Relaxed structures: MgCN2

Biaxial strain was applied to MgCN2 in the (0001) plane. Positive strain is tensile. Indices refer to the conventional cell of the ordered crystal (R-3m). The atoms and the rest of the lattice relaxed, so that the only stress is the imposed one.

MgCN2 (R-3m), relaxed in BLYP (VASP):
{"group": "R-3m", "cell": {"a": 3.33, "c": 14.24}, "sites": [["C", "3b", 0, 0, 0.5], ["Mg", "3a", 0, 0, 0], ["N", "6c", 0, 0, 0.4135]]}

MgCN2 (R-3m), relaxed in PBE (SIESTA):
{"group": "R-3m", "cell": {"a": 3.31, "c": 14.318}, "sites": [["C", "3b", 0, 0, 0.5], ["Mg", "3a", 0, 0, 0], ["N", "6c", 0, 0, 0.4125]]}

MgCN2 (R-3m), -1.2% biaxial strain in the (0001) plane, relaxed in r2SCAN (VASP):
{"group": "R-3m", "cell": {"a": 3.216, "c": 14.177}, "sites": [["C", "3b", 0, 0, 0.5], ["Mg", "3a", 0, 0, 0], ["N", "6c", 0, 0, 0.4136]]}

MgCN2 (R-3m), -1.2% biaxial strain in the (0001) plane, relaxed in PBEsol (Quantum ESPRESSO):
{"group": "R-3m", "cell": {"a": 3.22, "c": 14.213}, "sites": [["C", "3b", 0, 0, 0.5], ["Mg", "3a", 0, 0, 0], ["N", "6c", 0, 0, 0.4135]]}

MgCN2 (R-3m), -1.2% biaxial strain in the (0001) plane, relaxed in BLYP (VASP):
{"group": "R-3m", "cell": {"a": 3.29, "c": 14.288}, "sites": [["C", "3b", 0, 0, 0.5], ["Mg", "3a", 0, 0, 0], ["N", "6c", 0, 0, 0.4138]]}

MgCN2 (R-3m), -1.2% biaxial strain in the (0001) plane, relaxed in PBE (SIESTA):
{"group": "R-3m", "cell": {"a": 3.271, "c": 14.369}, "sites": [["C", "3b", 0, 0, 0.5], ["Mg", "3a", 0, 0, 0], ["N", "6c", 0, 0, 0.4129]]}

MgCN2 (R-3m), +1.2% biaxial strain in the (0001) plane, relaxed in r2SCAN (VASP):
{"group": "R-3m", "cell": {"a": 3.295, "c": 14.077}, "sites": [["C", "3b", 0, 0, 0.5], ["Mg", "3a", 0, 0, 0], ["N", "6c", 0, 0, 0.4129]]}

MgCN2 (R-3m), +1.2% biaxial strain in the (0001) plane, relaxed in PBEsol (Quantum ESPRESSO):
{"group": "R-3m", "cell": {"a": 3.299, "c": 14.105}, "sites": [["C", "3b", 0, 0, 0.5], ["Mg", "3a", 0, 0, 0], ["N", "6c", 0, 0, 0.4127]]}

MgCN2 (R-3m), +1.2% biaxial strain in the (0001) plane, relaxed in BLYP (VASP):
{"group": "R-3m", "cell": {"a": 3.37, "c": 14.192}, "sites": [["C", "3b", 0, 0, 0.5], ["Mg", "3a", 0, 0, 0], ["N", "6c", 0, 0, 0.4131]]}

MgCN2 (R-3m), +1.2% biaxial strain in the (0001) plane, relaxed in PBE (SIESTA):
{"group": "R-3m", "cell": {"a": 3.35, "c": 14.265}, "sites": [["C", "3b", 0, 0, 0.5], ["Mg", "3a", 0, 0, 0], ["N", "6c", 0, 0, 0.4121]]}

MgCN2 (R-3m), +2.4% biaxial strain in the (0001) plane, relaxed in r2SCAN (VASP):
{"group": "R-3m", "cell": {"a": 3.334, "c": 14.028}, "sites": [["C", "3b", 0, 0, 0.5], ["Mg", "3a", 0, 0, 0], ["N", "6c", 0, 0, 0.4125]]}

MgCN2 (R-3m), +2.4% biaxial strain in the (0001) plane, relaxed in PBEsol (Quantum ESPRESSO):
{"group": "R-3m", "cell": {"a": 3.338, "c": 14.052}, "sites": [["C", "3b", 0, 0, 0.5], ["Mg", "3a", 0, 0, 0], ["N", "6c", 0, 0, 0.4123]]}

MgCN2 (R-3m), +2.4% biaxial strain in the (0001) plane, relaxed in BLYP (VASP):
{"group": "R-3m", "cell": {"a": 3.41, "c": 14.146}, "sites": [["C", "3b", 0, 0, 0.5], ["Mg", "3a", 0, 0, 0], ["N", "6c", 0, 0, 0.4128]]}

MgCN2 (R-3m), +2.4% biaxial strain in the (0001) plane, relaxed in PBE (SIESTA):
{"group": "R-3m", "cell": {"a": 3.39, "c": 14.208}, "sites": [["C", "3b", 0, 0, 0.5], ["Mg", "3a", 0, 0, 0], ["N", "6c", 0, 0, 0.4116]]}

MgCN2 (R-3m), +2.4% biaxial strain in the (0001) plane, other dimensions held, relaxed in r2SCAN (VASP):
{"group": "R-3m", "cell": {"a": 3.334, "c": 14.127}, "sites": [["C", "3b", 0, 0, 0.5], ["Mg", "3a", 0, 0, 0], ["N", "6c", 0, 0, 0.413]]}

MgCN2 (R-3m), +2.4% biaxial strain in the (0001) plane, other dimensions held, relaxed in PBEsol (Quantum ESPRESSO):
{"group": "R-3m", "cell": {"a": 3.338, "c": 14.159}, "sites": [["C", "3b", 0, 0, 0.5], ["Mg", "3a", 0, 0, 0], ["N", "6c", 0, 0, 0.4129]]}

MgCN2 (R-3m), +2.4% biaxial strain in the (0001) plane, other dimensions held, relaxed in BLYP (VASP):
{"group": "R-3m", "cell": {"a": 3.41, "c": 14.239}, "sites": [["C", "3b", 0, 0, 0.5], ["Mg", "3a", 0, 0, 0], ["N", "6c", 0, 0, 0.4133]]}

MgCN2 (R-3m), +2.4% biaxial strain in the (0001) plane, other dimensions held, relaxed in PBE (SIESTA):
{"group": "R-3m", "cell": {"a": 3.39, "c": 14.318}, "sites": [["C", "3b", 0, 0, 0.5], ["Mg", "3a", 0, 0, 0], ["N", "6c", 0, 0, 0.4122]]}
